Tetragonal CsLiCdTe2 from first principles

The starting structure is a calculated one from the Alexandria database (agm002342566).

Method
We optimised the atoms and lattice with plane-wave HSE06 in our DFT code, keeping the symmetry. We then ran r2SCAN+SOC (our DFT code) on the result. For comparison we relaxed it with r2SCAN (our DFT code) and the machine-learned potential PET-OMat-S.

Computing times, on virtual CPUs of a shared Intel Xeon server
Method | k-points | One run
HSE06 (our DFT code) | 5×5×5 | 1.9 min on 2 CPUs
HSE06 (VASP) | 5×5×5 | not given
r2SCAN (our DFT code) | 5×5×5 | 70 s on 1 CPU
mBEEF (VASP) | 5×5×5 | not given
r2SCAN+SOC (our DFT code) | 5×5×5 | 3.4 min on 2 CPUs
N12-SX (VASP) | 3×3×3 | not given
PET-OMat-S | n/a | under 1 s on 1 CPU
One run is the wall time to compute the 5-atom cell from scratch, at fixed geometry with those k-points, plus any analysis of its bands, orbitals and charges, which differs between methods.

Structure
The crystal is tetragonal (I-4m2). Its primitive cell in JSON:
{"lattice_angstrom": [[-4.6666, 0.0, 0.0], [0.0, 4.6666, 0.0], [2.3333, -2.3333, -7.9387]], "species": ["Li", "Cd", "Te", "Te", "Cs"], "fractional": [[0.25, 0.75, 0.5], [0.75, 0.25, 0.5], [0.6455, 0.6455, 0.291], [0.3545, 0.3545, 0.709], [0.0, 0.0, 0.0]]}

Properties
Band gap (eV): HSE06 gives 2.38, r2SCAN gives 2.06, r2SCAN+SOC gives 1.82
Formation energy (eV/atom): HSE06 gives −1.039, r2SCAN gives −1.079, PET-OMat-S gives −0.918
Volume per atom (Å³): HSE06 gives 34.58, r2SCAN gives 34.47, PET-OMat-S gives 35.30
Bulk modulus (GPa): PET-OMat-S gives 17
Harmonic-mean electron mass (m_e): r2SCAN gives 0.207, r2SCAN+SOC gives 0.204
Harmonic-mean hole mass (m_e): r2SCAN gives 0.54, r2SCAN+SOC gives 0.46
Shear modulus (GPa): PET-OMat-S gives 9

In HSE06 the gap is direct; the valence edge is mainly Te p; the conduction edge is mainly Cd s and Te s.

Stability
At 0 K, PBEsol in our DFT code finds no imaginary vibration at the zone centre.